RbFeV2O7 (P2/c)

The starting structure is that of KCrV2O7 (P2/c), with Cr replaced by Fe, and K replaced by Rb.

VASP relaxed the atoms and the lattice in PBE+U, with PBE PAW potentials (O, V_pv, Fe_pv, Rb_sv), a 520 eV cutoff, Gaussian smearing of 0.05 eV, U = 3.25 eV on V d, U = 5.3 eV on Fe d and 3×5×3 k-points along the computed cell's own vectors. r2SCAN was run once at that geometry, with no U, from the same starting spins. The spins are collinear and spin–orbit coupling is left out, so no moment has an orbital part. An atom's moment is the part within a sphere round it, so the atoms' moments needn't add up to the cell's. In a test, such moments on V to Ni lay typically 0.2 to 0.4 μB from measured ordered moments. In a test, a search of spin orders like the one below ended with antiparallel spins for three in four known antiferromagnets, and with parallel ones for seven in eight ferromagnets.

Computing times, on virtual CPUs of a shared Intel Xeon server
Method | k-points | Work | Runs | Total CPU time
PBE+U (VASP) | 3×5×3 | 1 cell of 22 atoms, relaxed | 5 | 91 min
r2SCAN (VASP) | 3×5×3 | 1 cell of 22 atoms, fixed geometry | 1 | 36 min
A total includes any relaxation, mostly from another method's geometry, and further runs for band edges, spin states, other properties or references, whose cells and meshes can differ.

The PBE+U formation energy is against the pure elements, each relaxed by the same method but with no U on V or Fe. It includes the fitted corrections of Wang et al. (2021) that the Materials Project uses: −0.687 eV for each O, −1.700 eV for each V and −2.256 eV for each Fe. In a test on known compounds, such values lay typically 0.05 eV per atom from measured enthalpies, and over 0.18 in one case of ten. It doesn't show whether the crystal is stable against other compounds.

Net spin moment of the 22-atom cell: PBE+U gives 0.00 μB, r2SCAN gives 0.00 μB
Formation energy: PBE+U gives −2.213 eV/atom
Volume: PBE+U gives 13.44 Å³ per atom

In PBE+U the state given has antiparallel spins that cancel, and a gap at the computed k-points. Its spins started with sizes of 5 μB on Fe. The crystal was first relaxed from a start with parallel spins, and one other pattern of signs was then tried at that geometry. That lay 29 meV per atom of Fe below the first state, so it was relaxed in its turn and is the one given. The first had parallel spins, with a net moment of 10.00 μB for this cell. An order that wasn't tried may lie lower. The relaxation kept the symmetry of the atoms and their starting spins. Any distortions of under 0.02 Å were then averaged out.

The crystal is monoclinic (P2/c). Its 22-atom cell in POSCAR format:
RbFeV2O7
1.0
8.5982 0 0.0699
0 4.9918 0
-1.3991 0 6.8784
O V Fe Rb
14 4 2 2
Direct
0.797 0.6786 0.0241
0.3426 0.8737 0.8795
0.1106 0.8445 0.1125
0.6574 0.8737 0.6205
0.6574 0.1263 0.1205
0.797 0.3214 0.5241
0.8894 0.1555 0.8875
0.8894 0.8445 0.3875
0 0.7177 0.75
0 0.2823 0.25
0.203 0.6786 0.4759
0.203 0.3214 0.9759
0.3426 0.1263 0.3795
0.1106 0.1555 0.6125
0.8334 0.9961 0.1245
0.1666 0.0039 0.8755
0.8334 0.0039 0.6245
0.1666 0.9961 0.3755
0 0.5 0.5
0 0.5 0
0.5 0.6113 0.25
0.5 0.3887 0.75

Spin moments in μB, in the same order of atoms:
PBE+U: −0.07 −0.01 −0.06 0.01 −0.01 0.07 −0.06 0.06 0.00 0.00 0.07 −0.07 0.01 0.06 0.00 0.00 0.00 0.00 4.28 −4.28 0.00 0.00
r2SCAN: −0.09 −0.01 −0.09 0.01 −0.01 0.09 −0.09 0.09 0.00 0.00 0.09 −0.09 0.01 0.09 0.01 0.01 −0.01 −0.01 4.09 −4.09 0.00 0.00